Relaxed structures: LaNiSb2

One point defect at a time was put into LaNiSb2: Sb-on-Ni antisite; Sb interstitial. The perfect cell has 32 atoms. Its lattice was held, and the atoms relaxed.

A neutral Sb-on-Ni antisite in LaNiSb2 (P4/nmm), 32-atom cell, relaxed in r2SCAN:
{"group": "I-4m2", "cell": {"a": 8.838, "c": 20.202}, "sites": [["La", "8i", 0, 0.236, 0.8778], ["La", "8i", 0, 0.2522, 0.377], ["Ni", "2a", 0, 0, 0], ["Ni", "4f", 0, 0.5, 0.5014], ["Ni", "8g", 0.2358, 0.2358, 0.5], ["Sb", "2b", 0, 0, 0.5], ["Sb", "2c", 0, 0.5, 0.25], ["Sb", "2d", 0, 0.5, 0.75], ["Sb", "4e", 0, 0, 0.2519], ["Sb", "8h", 0.2494, 0.2506, 0.25], ["Sb", "8i", 0, 0.2517, 0.059], ["Sb", "8i", 0, 0.2766, 0.5769]]}

A neutral Sb-on-Ni antisite in LaNiSb2 (P4/nmm), 32-atom cell, relaxed in PBEsol:
{"group": "I-4m2", "cell": {"a": 8.757, "c": 19.708}, "sites": [["La", "8i", 0, 0.2352, 0.879], ["La", "8i", 0, 0.2524, 0.378], ["Ni", "2a", 0, 0, 0], ["Ni", "4f", 0, 0.5, 0.5027], ["Ni", "8g", 0.2359, 0.2359, 0.5], ["Sb", "2b", 0, 0, 0.5], ["Sb", "2c", 0, 0.5, 0.25], ["Sb", "2d", 0, 0.5, 0.75], ["Sb", "4e", 0, 0, 0.2519], ["Sb", "8h", 0.2493, 0.2507, 0.25], ["Sb", "8i", 0, 0.2527, 0.0607], ["Sb", "8i", 0, 0.275, 0.5811]]}

A neutral Sb interstitial in LaNiSb2 (P4/nmm), 32-atom cell, relaxed in r2SCAN:
{"group": "I4mm", "cell": {"a": 8.838, "c": 20.202}, "sites": [["La", "2a", 0, 0, 0.1182], ["La", "2a", 0, 0, 0.6307], ["La", "4b", 0, 0.5, 0.1334], ["La", "8c", 0.2485, 0.2485, 0.8748], ["Ni", "8d", 0, 0.2695, 0.7536], ["Ni", "8d", 0, 0.2874, 0.2467], ["Sb", "2a", 0, 0, 0.2663], ["Sb", "2a", 0, 0, 0.3977], ["Sb", "2a", 0, 0, 0.8049], ["Sb", "4b", 0, 0.5, 0.3286], ["Sb", "8c", 0.2476, 0.2476, 0.69], ["Sb", "8d", 0, 0.254, 0.0009], ["Sb", "8d", 0, 0.2613, 0.5086]]}

A neutral Sb interstitial in LaNiSb2 (P4/nmm), 32-atom cell, relaxed in PBEsol:
{"group": "I4mm", "cell": {"a": 8.757, "c": 19.708}, "sites": [["La", "2a", 0, 0, 0.1206], ["La", "2a", 0, 0, 0.6309], ["La", "4b", 0, 0.5, 0.1348], ["La", "8c", 0.2491, 0.2491, 0.8713], ["Ni", "8d", 0, 0.2699, 0.7528], ["Ni", "8d", 0, 0.2841, 0.2482], ["Sb", "2a", 0, 0, 0.2737], ["Sb", "2a", 0, 0, 0.4095], ["Sb", "2a", 0, 0, 0.8067], ["Sb", "4b", 0, 0.5, 0.3308], ["Sb", "8c", 0.2486, 0.2486, 0.6866], ["Sb", "8d", 0, 0.2505, 0.9996], ["Sb", "8d", 0, 0.265, 0.5086]]}
